Relaxed structures: Al2PSb

Films of Al2PSb with (110) faces were cut to different thicknesses. Each has the bulk's composition, and bare surfaces. Indices refer to the conventional cell of the ordered crystal (I-42d). The in-plane lattice was held at the bulk's, and all atoms relaxed.

Al2PSb (I-42d), relaxed in r2SCAN+D3(BJ):
{"group": "I-42d", "cell": {"a": 5.803, "c": 11.516}, "sites": [["Al", "8d", 0.212, 0.75, 0.625], ["P", "4b", 0, 0, 0.5], ["Sb", "4a", 0, 0, 0]]}

The (110) surface of Al2PSb (I-42d), 4.1 Å film, relaxed in HSE06:
8
Lattice="7.0936 -0.0017 0 -2.3129 6.7059 0 0 0 15.3713" pbc="T T F"
Sb 2.58 3.212 6.193
P -2.117 6.571 6.681
Al 2.119 0.925 7.446
Al 4.628 4.378 7.413
Al 0.962 4.278 7.926
Al 5.784 1.025 7.959
P -0.961 3.218 8.691
Sb 1.424 6.565 9.179

The (110) surface of Al2PSb (I-42d), 4.1 Å film, relaxed in PBEsol:
8
Lattice="7.0811 0 0 -2.3072 6.6947 0 0 0 15.3713" pbc="T T F"
Sb 2.588 3.197 6.182
P -2.106 6.557 6.663
Al 4.609 4.378 7.437
Al 2.109 0.931 7.471
Al 5.763 1.03 7.935
Al 0.956 4.278 7.9
P -0.952 3.21 8.708
Sb 1.434 6.545 9.19

The (110) surface of Al2PSb (I-42d), 4.1 Å film, relaxed in r2SCAN:
8
Lattice="7.1021 -0.0024 0 -2.3163 6.7137 0 0 0 15.3713" pbc="T T F"
Sb 2.582 3.217 6.194
P -2.12 6.577 6.689
Al 2.122 0.926 7.442
Al 4.633 4.381 7.41
Al 0.964 4.283 7.929
Al 5.792 1.025 7.961
P -0.962 3.221 8.682
Sb 1.424 6.574 9.177

The (110) surface of Al2PSb (I-42d), 4.1 Å film, relaxed in r2SCAN+D3(BJ):
8
Lattice="7.0708 -0.0021 0 -2.3059 6.6843 0 0 0 15.3713" pbc="T T F"
Sb 2.57 3.203 6.182
P -2.112 6.55 6.675
Al 2.115 0.921 7.442
Al 4.613 4.362 7.409
Al 0.962 4.263 7.93
Al 5.766 1.02 7.962
P -0.959 3.208 8.697
Sb 1.417 6.545 9.189

The (110) surface of Al2PSb (I-42d), 6.2 Å film, relaxed in HSE06:
12
Lattice="7.0936 -0.0017 0 -2.3129 6.7059 0 0 0 17.4269" pbc="T T F"
Sb 2.358 3.425 6.293
P -2.291 6.668 6.594
Al 2.091 0.914 6.981
Al 4.689 4.394 7.14
Al 6.216 0.802 8.642
P -0.999 3.241 8.713
Sb 1.427 6.567 8.713
Al 1.345 3.921 8.784
Al 4.545 4.191 10.287
Al 2.208 1.077 10.446
P 2.433 3.344 10.833
Sb 7.014 0.005 11.134

The (110) surface of Al2PSb (I-42d), 6.2 Å film, relaxed in PBEsol:
12
Lattice="7.0811 0 0 -2.3072 6.6947 0 0 0 17.4269" pbc="T T F"
Sb 2.359 3.451 6.325
P -2.282 6.674 6.536
Al 2.077 0.937 7.028
Al 4.685 4.427 7.186
Al 6.251 0.793 8.605
P -0.984 3.226 8.713
Sb 1.45 6.541 8.713
Al 1.366 3.874 8.822
Al 4.502 4.17 10.241
Al 2.177 1.078 10.399
P 2.415 3.33 10.891
Sb 4.667 6.687 11.102

The (110) surface of Al2PSb (I-42d), 6.2 Å film, relaxed in r2SCAN:
12
Lattice="7.1021 -0.0024 0 -2.3163 6.7137 0 0 0 17.4269" pbc="T T F"
Sb 2.361 3.428 6.277
P -2.295 6.669 6.608
Al 2.091 0.916 6.971
Al 4.695 4.389 7.133
Al 6.218 0.8 8.652
P -0.999 3.243 8.713
Sb 1.421 6.58 8.713
Al 1.346 3.93 8.775
Al 4.558 4.198 10.294
Al 2.208 1.081 10.455
P 2.442 3.35 10.819
Sb 7.024 0.004 11.15

The (110) surface of Al2PSb (I-42d), 6.2 Å film, relaxed in r2SCAN+D3(BJ):
12
Lattice="7.0708 -0.0021 0 -2.3059 6.6843 0 0 0 17.4269" pbc="T T F"
Sb 2.346 3.417 6.272
P -2.29 6.643 6.605
Al 2.085 0.911 6.967
Al 4.675 4.368 7.131
Al 6.196 0.795 8.654
P -0.995 3.229 8.713
Sb 1.415 6.551 8.713
Al 1.344 3.908 8.773
Al 4.541 4.18 10.296
Al 2.201 1.073 10.46
P 2.427 3.34 10.822
Sb 6.988 0.007 11.155

The (110) surface of Al2PSb (I-42d), 8.2 Å film, relaxed in HSE06:
16
Lattice="7.0936 -0.0017 0 -2.3129 6.7059 0 0 0 19.4826" pbc="T T F"
Sb 2.348 3.43 6.35
P -2.295 6.663 6.489
Al 2.03 0.927 7.079
Al 4.63 4.457 7.266
Al 6.108 0.871 8.42
P -1.045 3.259 8.733
Al 1.28 3.948 8.751
Sb 1.362 6.616 8.814
P 2.502 3.259 10.749
Al 4.827 3.947 10.731
Sb -2.184 6.617 10.668
Al 2.561 0.872 11.062
Al 1.084 4.458 12.217
Al 5.577 0.926 12.404
P 1.252 6.662 12.993
Sb 5.895 3.429 13.133

The (110) surface of Al2PSb (I-42d), 8.2 Å film, relaxed in PBEsol:
16
Lattice="7.0811 0 0 -2.3072 6.6947 0 0 0 19.4826" pbc="T T F"
Sb 2.338 3.434 6.366
P -2.289 6.655 6.455
Al 2.016 0.931 7.121
Al 4.609 4.474 7.301
Al 6.107 0.866 8.393
P -1.037 3.245 8.726
Al 1.283 3.924 8.77
Sb 1.373 6.597 8.843
Sb -2.168 6.597 10.64
Al 4.823 3.924 10.712
P 2.504 3.245 10.757
Al 2.567 0.866 11.089
Al 1.069 4.474 12.181
Al 5.557 0.931 12.362
P 1.252 6.655 13.028
Sb 5.879 3.434 13.117

The (110) surface of Al2PSb (I-42d), 8.2 Å film, relaxed in r2SCAN:
16
Lattice="7.1021 -0.0024 0 -2.3163 6.7137 0 0 0 19.4826" pbc="T T F"
Sb 2.35 3.436 6.344
P -2.299 6.668 6.497
Al 2.034 0.928 7.059
Al 4.641 4.454 7.25
Al 6.115 0.87 8.427
P -1.046 3.264 8.73
Al 1.28 3.956 8.751
Sb 1.359 6.627 8.799
Al 4.832 3.955 10.731
Sb -2.192 6.628 10.683
P 2.505 3.263 10.753
Al 2.564 0.872 11.056
Al 1.09 4.456 12.232
Al 5.585 0.927 12.423
P 1.252 6.667 12.986
Sb 5.901 3.435 13.138

The (110) surface of Al2PSb (I-42d), 8.2 Å film, relaxed in r2SCAN+D3(BJ):
16
Lattice="7.0708 -0.0021 0 -2.3059 6.6843 0 0 0 19.4826" pbc="T T F"
Sb 2.336 3.424 6.343
P 4.779 6.639 6.489
Al 2.027 0.923 7.063
Al 4.62 4.436 7.252
Al 6.09 0.866 8.422
P -1.042 3.249 8.733
Al 1.278 3.935 8.752
Sb 1.354 6.598 8.808
P 2.493 3.248 10.749
Al 4.813 3.934 10.731
Sb -2.182 6.599 10.675
Al 2.555 0.867 11.061
Al 1.085 4.437 12.23
Al 5.562 0.922 12.42
P 1.244 6.64 12.994
Sb 5.871 3.423 13.14

The (110) surface of Al2PSb (I-42d), 10.3 Å film, relaxed in HSE06:
20
Lattice="7.0936 -0.0017 0 -2.3129 6.7059 0 0 0 21.5382" pbc="T T F"
Sb 2.316 3.451 6.354
P 4.769 6.697 6.527
Al 2.011 0.954 7.077
Al 4.613 4.471 7.214
Al 6.098 0.886 8.482
P -1.053 3.281 8.66
Al 1.265 3.959 8.779
Sb 1.355 6.61 8.784
Al 4.764 4.002 10.575
P 2.474 3.292 10.769
Sb -2.26 6.668 10.769
Al 2.549 0.896 10.963
Sb -1.027 3.269 12.755
Al 1.449 4.218 12.76
P 1.336 6.63 12.878
Al 5.93 0.65 13.056
Al 2.057 0.886 14.324
Al 4.534 4.492 14.461
P 0.003 0.014 15.011
Sb 2.273 3.39 15.184

The (110) surface of Al2PSb (I-42d), 10.3 Å film, relaxed in PBEsol:
20
Lattice="7.0811 0 0 -2.3072 6.6947 0 0 0 21.5382" pbc="T T F"
Sb 2.306 3.456 6.36
P 7.062 0.001 6.51
Al 1.996 0.964 7.117
Al 4.59 4.483 7.249
Al 6.097 0.883 8.477
P -1.042 3.27 8.652
Al 1.27 3.937 8.787
Sb 1.362 6.588 8.801
Al 4.761 3.99 10.557
P 2.478 3.282 10.769
Sb -2.252 6.655 10.769
Al 2.553 0.894 10.981
Sb -1.011 3.261 12.737
Al 1.466 4.212 12.751
P 1.343 6.615 12.886
Al 5.926 0.643 13.061
Al 2.031 0.894 14.289
Al 4.513 4.494 14.421
P -0.007 0.018 15.028
Sb 2.258 3.389 15.178

The (110) surface of Al2PSb (I-42d), 10.3 Å film, relaxed in r2SCAN:
20
Lattice="7.1021 -0.0024 0 -2.3163 6.7137 0 0 0 21.5382" pbc="T T F"
Sb 2.319 3.455 6.348
P 4.775 6.699 6.528
Al 2.012 0.955 7.064
Al 4.622 4.469 7.2
Al 6.104 0.886 8.48
P -1.055 3.284 8.656
Al 1.264 3.966 8.777
Sb 1.353 6.621 8.778
Al 4.769 4.007 10.573
P 2.476 3.296 10.769
Sb -2.264 6.677 10.769
Al 2.551 0.897 10.965
Sb -1.033 3.275 12.76
Al 1.448 4.224 12.761
P 1.337 6.639 12.882
Al 5.937 0.652 13.058
Al 2.066 0.885 14.338
Al 4.539 4.498 14.474
P 0.008 0.014 15.01
Sb 2.275 3.393 15.191

The (110) surface of Al2PSb (I-42d), 10.3 Å film, relaxed in r2SCAN+D3(BJ):
20
Lattice="7.0708 -0.0021 0 -2.3059 6.6843 0 0 0 21.5382" pbc="T T F"
Sb 2.303 3.443 6.351
P 4.75 6.674 6.527
Al 2.006 0.949 7.07
Al 4.601 4.45 7.204
Al 6.08 0.88 8.483
P -1.051 3.269 8.66
Al 1.261 3.945 8.782
Sb 1.347 6.591 8.788
Al 4.749 3.989 10.57
P 2.466 3.282 10.769
Sb -2.254 6.647 10.769
Al 2.541 0.893 10.968
Sb -1.027 3.261 12.75
Al 1.446 4.205 12.757
P 1.332 6.61 12.878
Al 5.914 0.647 13.055
Al 2.057 0.882 14.334
Al 4.521 4.476 14.468
P 0.003 0.017 15.011
Sb 2.26 3.383 15.188
